Relaxed structures: AlBN2

In AlBN2, every N atom was replaced by P, As or Sb. Each began in the structure of AlBN2, and the atoms and the lattice relaxed within its symmetry.

AlBP2 (C2/m), relaxed in rVV10:
{"group": "C2/m", "cell": {"a": 11.963, "b": 3.483, "c": 6.252, "beta": 99.22}, "sites": [["Al", "4i", 0.1775, 0.5, 0.7211], ["B", "4i", 0.1387, 0, 0.2139], ["P", "4i", 0.0938, 0, 0.5012], ["P", "4i", 0.0948, 0.5, 0.05]]}

AlBAs2 (C2/m), relaxed in rVV10:
{"group": "C2/m", "cell": {"a": 12.664, "b": 3.671, "c": 6.579, "beta": 99.28}, "sites": [["Al", "4i", 0.1816, 0.5, 0.7222], ["As", "4i", 0.0995, 0, 0.5052], ["As", "4i", 0.1009, 0.5, 0.0493], ["B", "4i", 0.146, 0, 0.2172]]}

AlBSb2 (C2/m), relaxed in rVV10:
{"group": "C2/m", "cell": {"a": 13.734, "b": 4.004, "c": 7.17, "beta": 99.45}, "sites": [["Al", "4i", 0.189, 0.5, 0.7265], ["B", "4i", 0.1532, 0, 0.2192], ["Sb", "4i", 0.1059, 0, 0.51], ["Sb", "4i", 0.1072, 0.5, 0.0506]]}
